Relaxed structures: CaV2O6

Hydrostatic pressure was applied to CaV2O6. The atoms and the lattice relaxed at each pressure.

CaV2O6 (C2/m), at 1.5 GPa, relaxed in PBE (VASP):
{"group": "C2/m", "cell": {"a": 10.106, "b": 3.652, "c": 7.189, "beta": 103.78}, "sites": [["Ca", "2a", 0, 0, 0], ["O", "4i", 0.0863, 0, 0.7269], ["O", "4i", 0.1413, 0.5, 0.125], ["O", "4i", 0.249, 0, 0.3976], ["V", "4i", 0.2342, 0, 0.6706]]}

CaV2O6 (C2/m), at 3 GPa, relaxed in PBE (VASP):
{"group": "C2/m", "cell": {"a": 9.65, "b": 3.632, "c": 7.168, "beta": 106.15}, "sites": [["Ca", "2a", 0, 0, 0], ["O", "4i", 0.062, 0, 0.7118], ["O", "4i", 0.1526, 0.5, 0.1226], ["O", "4i", 0.2299, 0.5, 0.5917], ["V", "4i", 0.2187, 0, 0.6629]]}

CaV2O6 (C2/m), at 3 GPa, relaxed in LDA (SIESTA):
{"group": "C2/m", "cell": {"a": 9.043, "b": 3.545, "c": 6.902, "beta": 112.99}, "sites": [["Ca", "2a", 0, 0, 0], ["O", "4i", 0.0144, 0, 0.684], ["O", "4i", 0.1723, 0.5, 0.1281], ["O", "4i", 0.193, 0.5, 0.5621], ["V", "4i", 0.1803, 0, 0.631]]}

CaV2O6 (C2/m), at 6 GPa, relaxed in PBE (VASP):
{"group": "C2/m", "cell": {"a": 9.25, "b": 3.579, "c": 7.022, "beta": 112.68}, "sites": [["Ca", "2a", 0, 0, 0], ["O", "4i", 0.0207, 0, 0.6884], ["O", "4i", 0.1717, 0.5, 0.1292], ["O", "4i", 0.194, 0.5, 0.5634], ["V", "4i", 0.1828, 0, 0.6347]]}

CaV2O6 (C2/m), at 6 GPa, relaxed in LDA (SIESTA):
{"group": "C2/m", "cell": {"a": 8.947, "b": 3.53, "c": 6.837, "beta": 112.82}, "sites": [["Ca", "2a", 0, 0, 0], ["O", "4i", 0.0116, 0, 0.6832], ["O", "4i", 0.1735, 0.5, 0.1236], ["O", "4i", 0.1925, 0.5, 0.5626], ["V", "4i", 0.1803, 0, 0.6324]]}
